Computed properties of Fe5B2Ge (I4/mcm)

This crystal was built from Fe5B2Si (I4/mcm) by replacing Si by Ge.

Structure relaxed by PBE in the program GPAW. Relaxed separately: the machine-learned potential PET-OMat-S.

Computing times, on virtual CPUs of a shared server
Method | k-points | One run
PBE (GPAW) | 7×7×7 | 3.2 min on 8 CPUs
PET-OMat-S | n/a | under 1 s on 1 CPU
One run is the wall time to compute the 16-atom cell from scratch, at fixed geometry with those k-points, plus any analysis of its bands, orbitals and charges, which differs between methods.

The density of states is a broadened average over interpolated bands, and can be 20% or more from the value at the Fermi level itself. The spins were started parallel, and another order may lie lower.

The crystal is tetragonal (I4/mcm). Its primitive cell in fractional coordinates:
a, b, c = 6.602, 6.602, 6.602 Å; α, β, γ = 130.06°, 130.06°, 73.3°
B 0.8812 0.3812 0.2624
B 0.1188 0.6188 0.7376
B 0.3812 0.1188 0.5
B 0.6188 0.8812 0.5
Ge 0.25 0.25 0
Ge 0.75 0.75 0
Fe 0.5369 0.0369 0.8369
Fe 0.2 0.7 0.1631
Fe 0.0369 0.2 0.5
Fe 0.7 0.5369 0.5
Fe 0.4631 0.9631 0.1631
Fe 0.8 0.3 0.8369
Fe 0.9631 0.8 0.5
Fe 0.3 0.4631 0.5
Fe 0.5 0.5 0
Fe 0 0 0

At 0 K, PET-OMat-S finds no imaginary vibration at the zone centre.

Property | PBE | PET-OMat-S
Formation energy (eV/atom) | −0.228 | −0.238
Spin moment per atom (μB) | 1.15 | n/a
Volume per atom (Å³) | 10.29 | 10.12
Bulk modulus (GPa) | n/a | 171
Density of states within 0.4 eV of E_F (states/eV per atom) | 0.84 | n/a

It has no band gap in PBE, and the states at the Fermi level are mainly Fe d.